Relaxed structures: CuSe2

Biaxial strain was applied to CuSe2 in the (001) plane. Positive strain is tensile. The atoms and the rest of the lattice relaxed, so that the only stress is the imposed one.

CuSe2 (Pnnm), -1.6% biaxial strain in the (001) plane, relaxed in PBEsol (VASP):
{"group": "Pnnm", "cell": {"a": 4.895, "b": 6.014, "c": 3.795}, "sites": [["Cu", "2a", 0, 0, 0], ["Se", "4g", 0.1921, 0.382, 0]]}

CuSe2 (Pnnm), -0.8% biaxial strain in the (001) plane, relaxed in PBEsol (VASP):
{"group": "Pnnm", "cell": {"a": 4.934, "b": 6.063, "c": 3.759}, "sites": [["Cu", "2a", 0, 0, 0], ["Se", "4g", 0.1907, 0.3825, 0]]}

CuSe2 (Pnnm), +0.8% biaxial strain in the (001) plane, relaxed in PBEsol (VASP):
{"group": "Pnnm", "cell": {"a": 5.014, "b": 6.161, "c": 3.69}, "sites": [["Cu", "2a", 0, 0, 0], ["Se", "4g", 0.1879, 0.3837, 0]]}

CuSe2 (Pnnm), +1.6% biaxial strain in the (001) plane, relaxed in PBEsol (VASP):
{"group": "Pnnm", "cell": {"a": 5.054, "b": 6.21, "c": 3.66}, "sites": [["Cu", "2a", 0, 0, 0], ["Se", "4g", 0.1864, 0.3843, 0]]}

CuSe2 (Pnnm), +1.6% biaxial strain in the (001) plane, other dimensions held, relaxed in PBEsol (VASP):
{"group": "Pnnm", "cell": {"a": 5.054, "b": 6.21, "c": 3.724}, "sites": [["Cu", "2a", 0, 0, 0], ["Se", "4g", 0.1876, 0.3852, 0]]}
